Relaxed structures: La2AgPb

Superlattices of La2AgPb and La2MgPb were built with (001) interfaces. Each has n planes of Ag and then n of Mg, and n was varied. Each stands free: its atoms and lattice relaxed, so the two kinds of layer share one in-plane lattice. The two pure crystals are given unstrained, in the same structure.

La2AgPb (Fm-3m), relaxed in AM05 (VASP):
{"group": "Fm-3m", "cell": {"a": 7.738}, "sites": [["Ag", "4a", 0, 0, 0], ["La", "8c", 0.25, 0.25, 0.25], ["Pb", "4b", 0, 0, 0.5]]}

La4MgAgPb2 (P4/mmm), 1 + 1 superlattice, relaxed in PBEsol (our DFT code):
{"group": "P4/mmm", "cell": {"a": 5.474, "c": 7.849}, "sites": [["Ag", "1d", 0.5, 0.5, 0.5], ["La", "4i", 0, 0.5, 0.2563], ["Mg", "1a", 0, 0, 0], ["Pb", "1b", 0, 0, 0.5], ["Pb", "1c", 0.5, 0.5, 0]]}

La4MgAgPb2 (P4/mmm), 1 + 1 superlattice, relaxed in AM05 (VASP):
{"group": "P4/mmm", "cell": {"a": 5.489, "c": 7.848}, "sites": [["Ag", "1d", 0.5, 0.5, 0.5], ["La", "4i", 0, 0.5, 0.2561], ["Mg", "1a", 0, 0, 0], ["Pb", "1b", 0, 0, 0.5], ["Pb", "1c", 0.5, 0.5, 0]]}

La4MgAgPb2 (P4/mmm), 1 + 1 superlattice, relaxed in HSE06 (our DFT code):
{"group": "P4/mmm", "cell": {"a": 5.57, "c": 7.926}, "sites": [["Ag", "1d", 0.5, 0.5, 0.5], ["La", "4i", 0, 0.5, 0.2552], ["Mg", "1a", 0, 0, 0], ["Pb", "1b", 0, 0, 0.5], ["Pb", "1c", 0.5, 0.5, 0]]}

La4MgAgPb2 (P4/nmm), 2 + 2 superlattice, relaxed in PBEsol (our DFT code):
{"group": "P4/nmm", "origin": 2, "cell": {"a": 5.516, "c": 15.466}, "sites": [["Ag", "2c", 0.25, 0.25, 0.6207], ["La", "2a", 0.25, 0.75, 0], ["La", "2b", 0.25, 0.75, 0.5], ["La", "4f", 0.25, 0.75, 0.2556], ["Mg", "2c", 0.25, 0.25, 0.128], ["Pb", "2c", 0.25, 0.25, 0.3767], ["Pb", "2c", 0.25, 0.25, 0.8722]]}

La4MgAgPb2 (P4/nmm), 2 + 2 superlattice, relaxed in HSE06 (our DFT code):
{"group": "P4/nmm", "origin": 2, "cell": {"a": 5.59, "c": 15.755}, "sites": [["Ag", "2c", 0.25, 0.25, 0.6209], ["La", "2a", 0.25, 0.75, 0], ["La", "2b", 0.25, 0.75, 0.5], ["La", "4f", 0.25, 0.75, 0.2541], ["Mg", "2c", 0.25, 0.25, 0.1275], ["Pb", "2c", 0.25, 0.25, 0.3765], ["Pb", "2c", 0.25, 0.25, 0.8724]]}

La4MgAgPb2 (P4/mmm), 3 + 3 superlattice, relaxed in r2SCAN (our DFT code):
{"group": "P4/mmm", "cell": {"a": 5.578, "c": 23.806}, "sites": [["Ag", "1b", 0, 0, 0.5], ["Ag", "2h", 0.5, 0.5, 0.3364], ["La", "4i", 0, 0.5, 0.0849], ["La", "4i", 0, 0.5, 0.2551], ["La", "4i", 0, 0.5, 0.4182], ["Mg", "1c", 0.5, 0.5, 0], ["Mg", "2g", 0, 0, 0.17], ["Pb", "1a", 0, 0, 0], ["Pb", "1d", 0.5, 0.5, 0.5], ["Pb", "2g", 0, 0, 0.3363], ["Pb", "2h", 0.5, 0.5, 0.1705]]}

La4MgAgPb2 (P4/mmm), 3 + 3 superlattice, relaxed in PBEsol (our DFT code):
{"group": "P4/mmm", "cell": {"a": 5.511, "c": 23.266}, "sites": [["Ag", "1b", 0, 0, 0.5], ["Ag", "2h", 0.5, 0.5, 0.3369], ["La", "4i", 0, 0.5, 0.0851], ["La", "4i", 0, 0.5, 0.2557], ["La", "4i", 0, 0.5, 0.4184], ["Mg", "1c", 0.5, 0.5, 0], ["Mg", "2g", 0, 0, 0.1703], ["Pb", "1a", 0, 0, 0], ["Pb", "1d", 0.5, 0.5, 0.5], ["Pb", "2g", 0, 0, 0.3362], ["Pb", "2h", 0.5, 0.5, 0.1704]]}

La4MgAgPb2 (P4/mmm), 3 + 3 superlattice, relaxed in HSE06 (our DFT code):
{"group": "P4/mmm", "cell": {"a": 5.585, "c": 23.723}, "sites": [["Ag", "1b", 0, 0, 0.5], ["Ag", "2h", 0.5, 0.5, 0.3358], ["La", "4i", 0, 0.5, 0.0844], ["La", "4i", 0, 0.5, 0.254], ["La", "4i", 0, 0.5, 0.4178], ["Mg", "1c", 0.5, 0.5, 0], ["Mg", "2g", 0, 0, 0.1692], ["Pb", "1a", 0, 0, 0], ["Pb", "1d", 0.5, 0.5, 0.5], ["Pb", "2g", 0, 0, 0.3354], ["Pb", "2h", 0.5, 0.5, 0.1696]]}

La2MgPb (Fm-3m), relaxed in PBEsol (our DFT code):
{"group": "Fm-3m", "cell": {"a": 7.834}, "sites": [["La", "8c", 0.25, 0.25, 0.25], ["Mg", "4a", 0, 0, 0], ["Pb", "4b", 0, 0, 0.5]]}

La2MgPb (Fm-3m), relaxed in AM05 (VASP):
{"group": "Fm-3m", "cell": {"a": 7.848}, "sites": [["La", "8c", 0.25, 0.25, 0.25], ["Mg", "4a", 0, 0, 0], ["Pb", "4b", 0, 0, 0.5]]}

La2MgPb (Fm-3m), relaxed in HSE06 (our DFT code):
{"group": "Fm-3m", "cell": {"a": 7.938}, "sites": [["La", "8c", 0.25, 0.25, 0.25], ["Mg", "4a", 0, 0, 0], ["Pb", "4b", 0, 0, 0.5]]}
